Relaxed structures: TlPtAsO6

Films of TlPtAsO6 with (11-20) faces were cut to different thicknesses. Each has the bulk's composition, and bare surfaces. Indices refer to the conventional cell of the ordered crystal (P312). The in-plane lattice was held at the bulk's, and all atoms relaxed.

TlPtAsO6 (P312), relaxed in HSE06 (VASP):
{"group": "P312", "cell": {"a": 5.051, "c": 4.708}, "sites": [["As", "1b", 0, 0, 0.5], ["O", "6l", 0.3119, 0.0194, 0.2822], ["Pt", "1f", "2/3", "1/3", 0.5], ["Tl", "1c", "1/3", "2/3", 0]]}

The (11-20) surface of TlPtAsO6 (P312), 7.6 Å film, relaxed in HSE06 (VASP):
27
Lattice="8.748 0 0 0 4.7085 0 0 0 20.0946" pbc="T T F"
O 6.098 3.409 6.589
O 2.742 3.625 6.597
O 8.634 3.334 6.685
Pt 1.42 2.531 7.55
Tl 4.4 4.533 7.484
As 7.26 2.617 7.558
O 8.597 1.408 8.153
O 5.985 1.421 8.263
O 2.84 1.466 8.495
O 7.203 3.49 9.112
O 1.669 3.427 9.226
O 4.333 3.442 9.463
Tl 0.013 0 10.047
As 3.001 2.354 10.047
Pt 5.847 2.354 10.047
O 4.333 1.266 10.632
O 1.669 1.281 10.869
O 7.203 1.218 10.982
O 2.84 3.243 11.599
O 5.985 3.288 11.832
O 8.597 3.301 11.942
As 7.26 2.092 12.536
Pt 1.42 2.177 12.545
Tl 4.4 0.176 12.61
O 8.634 1.375 13.409
O 2.742 1.083 13.498
O 6.098 1.3 13.506

The (11-20) surface of TlPtAsO6 (P312), 7.6 Å film, relaxed in PBEsol (Quantum ESPRESSO):
27
Lattice="8.8247 0 0 0 4.7315 0 0 0 20.0946" pbc="T T F"
O 2.764 3.476 6.546
O 6.146 3.464 6.508
O 8.74 3.342 6.645
Pt 1.409 2.51 7.542
As 7.293 2.64 7.51
Tl 4.391 4.545 7.451
O 8.714 1.371 8.109
O 6.038 1.42 8.274
O 2.819 1.424 8.478
O 7.252 3.522 9.105
O 1.723 3.468 9.18
O 4.404 3.471 9.467
Tl 0.033 0 10.047
As 3.04 2.366 10.047
Pt 5.914 2.366 10.047
O 4.404 1.261 10.627
O 1.723 1.263 10.914
O 7.252 1.209 10.99
O 2.819 3.308 11.617
O 6.038 3.311 11.821
O 8.714 3.361 11.985
Tl 4.391 0.186 12.644
As 7.293 2.091 12.585
Pt 1.409 2.222 12.553
O 2.764 1.255 13.549
O 8.74 1.389 13.45
O 6.146 1.267 13.587

The (11-20) surface of TlPtAsO6 (P312), 7.6 Å film, relaxed in r2SCAN (VASP):
27
Lattice="8.804 0 0 0 4.721 0 0 0 20.0946" pbc="T T F"
O 6.131 3.386 6.546
O 2.753 3.613 6.565
O 8.691 3.357 6.666
Pt 1.424 2.543 7.54
As 7.302 2.619 7.529
Tl 4.422 4.573 7.467
O 8.659 1.4 8.126
O 6.039 1.399 8.268
O 2.846 1.456 8.492
O 7.24 3.508 9.087
O 1.701 3.449 9.226
O 4.36 3.455 9.461
Tl 0.012 0 10.047
As 3.026 2.36 10.047
Pt 5.887 2.36 10.047
O 4.36 1.266 10.634
O 1.701 1.272 10.869
O 7.24 1.213 11.008
O 2.846 3.265 11.603
O 6.039 3.322 11.827
O 8.659 3.321 11.969
Tl 4.422 0.148 12.628
As 7.302 2.102 12.565
Pt 1.424 2.178 12.554
O 8.691 1.364 13.429
O 2.753 1.108 13.529
O 6.131 1.335 13.549

The (11-20) surface of TlPtAsO6 (P312), 10.2 Å film, relaxed in HSE06 (VASP):
36
Lattice="8.748 0 0 0 4.7085 0 0 0 22.6389" pbc="T T F"
O 6.07 3.384 6.634
O 2.732 3.648 6.584
O 8.608 3.36 6.724
Pt 1.422 2.547 7.532
Tl 4.384 4.541 7.507
As 7.249 2.617 7.599
O 8.602 1.404 8.131
O 6 1.388 8.317
O 2.869 1.48 8.464
O 1.669 3.458 9.201
O 7.222 3.459 9.168
O 4.329 3.428 9.467
Tl 0.001 0.136 10.018
As 2.975 2.352 10.025
Pt 5.841 2.34 10.094
O 4.295 1.313 10.762
O 1.646 1.376 10.843
O 7.193 1.303 11.096
O 2.819 3.406 11.543
O 6.02 3.333 11.796
O 8.669 3.395 11.877
Pt 1.467 2.368 12.545
As 7.349 2.357 12.614
Tl 4.375 4.573 12.621
O 8.703 1.281 13.172
O 6.043 1.251 13.438
O 2.848 1.249 13.471
O 7.243 3.229 14.175
O 1.626 3.32 14.322
O 4.228 3.305 14.508
As 2.875 2.091 15.04
Tl 0.01 0.167 15.132
Pt 5.796 2.162 15.107
O 4.234 1.348 15.915
O 1.696 1.324 16.005
O 7.106 1.061 16.055

The (11-20) surface of TlPtAsO6 (P312), 10.2 Å film, relaxed in PBEsol (Quantum ESPRESSO):
36
Lattice="8.8247 0 0 0 4.7315 0 0 0 22.6389" pbc="T T F"
O 6.097 3.378 6.536
O 2.741 3.565 6.54
O 8.708 3.382 6.668
Pt 1.408 2.556 7.519
As 7.286 2.619 7.53
Tl 4.392 4.57 7.474
O 8.722 1.364 8.048
O 6.064 1.342 8.323
O 2.83 1.451 8.438
O 7.271 3.466 9.137
O 1.714 3.507 9.164
O 4.399 3.442 9.452
Tl 0.012 0.134 10
As 3.008 2.358 10.022
Pt 5.903 2.333 10.072
O 4.364 1.291 10.737
O 1.675 1.37 10.888
O 7.241 1.279 11.077
O 2.829 3.452 11.561
O 6.087 3.362 11.751
O 8.776 3.441 11.902
Pt 1.491 2.398 12.567
As 7.421 2.374 12.617
Tl 4.424 4.598 12.639
O 8.811 1.29 13.187
O 6.126 1.224 13.475
O 2.859 1.265 13.502
O 7.243 3.28 14.201
O 1.651 3.39 14.316
O 4.31 3.368 14.59
As 2.874 2.113 15.109
Pt 5.82 2.176 15.12
Tl 8.805 0.162 15.165
O 4.296 1.35 15.971
O 7.153 1.167 16.099
O 1.684 1.353 16.103

The (11-20) surface of TlPtAsO6 (P312), 10.2 Å film, relaxed in r2SCAN (VASP):
36
Lattice="8.804 0 0 0 4.721 0 0 0 22.6389" pbc="T T F"
O 6.097 3.342 6.586
O 2.749 3.638 6.553
O 8.665 3.381 6.693
Pt 1.426 2.562 7.516
Tl 4.411 4.588 7.488
As 7.292 2.61 7.558
O 8.666 1.386 8.079
O 6.057 1.346 8.316
O 2.861 1.465 8.464
O 7.264 3.457 9.135
O 1.697 3.481 9.195
O 4.356 3.431 9.454
Tl 0.002 0.135 10.003
As 2.995 2.358 10.023
Pt 5.879 2.333 10.083
O 4.318 1.304 10.755
O 1.668 1.372 10.855
O 7.233 1.288 11.099
O 2.831 3.433 11.54
O 6.07 3.349 11.784
O 8.72 3.417 11.884
Pt 1.477 2.388 12.556
As 7.397 2.363 12.616
Tl 4.404 4.586 12.636
O 8.758 1.29 13.185
O 6.099 1.24 13.444
O 2.862 1.264 13.504
O 7.263 3.256 14.175
O 1.655 3.375 14.323
O 4.264 3.335 14.56
As 2.89 2.111 15.081
Pt 5.828 2.159 15.123
Tl 0.009 0.133 15.151
O 4.263 1.34 15.946
O 7.151 1.083 16.086
O 1.695 1.379 16.053
